Relaxed structures: NiTi2Ge2

In NiTi2Ge2, every Ti atom was replaced by V or Ta. Each began in the structure of NiTi2Ge2, and the atoms and the lattice relaxed within its symmetry.

NiTi2Ge2 (C2/m), relaxed in PBEsol (GPAW):
{"group": "C2/m", "cell": {"a": 9.371, "b": 3.823, "c": 9.081, "beta": 116.69}, "sites": [["Ge", "4i", 0.0399, 0.5, 0.3834], ["Ge", "4i", 0.1498, 0.5, 0.0664], ["Ni", "4i", 0.2123, 0.5, 0.8382], ["Ti", "4i", 0.0019, 0, 0.173], ["Ti", "4i", 0.1781, 0, 0.604]]}

NiV2Ge2 (C2/m), relaxed in PBEsol (GPAW):
{"group": "C2/m", "cell": {"a": 8.978, "b": 3.883, "c": 8.462, "beta": 114.2}, "sites": [["Ge", "4i", 0.0521, 0.5, 0.3794], ["Ge", "4i", 0.1557, 0.5, 0.0799], ["Ni", "4i", 0.2086, 0.5, 0.8292], ["V", "4i", 0.0102, 0, 0.8444], ["V", "4i", 0.1562, 0, 0.5876]]}

NiTa2Ge2 (C2/m), relaxed in PBEsol (GPAW):
{"group": "C2/m", "cell": {"a": 9.646, "b": 3.751, "c": 9.242, "beta": 117.53}, "sites": [["Ge", "4i", 0.0347, 0.5, 0.3866], ["Ge", "4i", 0.1516, 0.5, 0.0618], ["Ni", "4i", 0.2035, 0.5, 0.836], ["Ta", "4i", 0.0174, 0, 0.1771], ["Ta", "4i", 0.1925, 0, 0.6072]]}

NiV2Ge2 (C2/m), held on the lattice of NiTi2Ge2, relaxed in r2SCAN (VASP):
{"group": "C2/m", "cell": {"a": 9.425, "b": 3.834, "c": 9.164, "beta": 116.87}, "sites": [["Ge", "4i", 0.0461, 0.5, 0.3851], ["Ge", "4i", 0.1537, 0.5, 0.0737], ["Ni", "4i", 0.2015, 0.5, 0.8371], ["V", "4i", 0.0054, 0, 0.165], ["V", "4i", 0.1754, 0, 0.598]]}

NiV2Ge2 (C2/m), held on the lattice of NiTi2Ge2, relaxed in PBEsol (GPAW):
{"group": "C2/m", "cell": {"a": 9.371, "b": 3.823, "c": 9.081, "beta": 116.69}, "sites": [["Ge", "4i", 0.0463, 0.5, 0.3853], ["Ge", "4i", 0.1534, 0.5, 0.0737], ["Ni", "4i", 0.2027, 0.5, 0.8363], ["V", "4i", 0.0061, 0, 0.1672], ["V", "4i", 0.1761, 0, 0.5989]]}
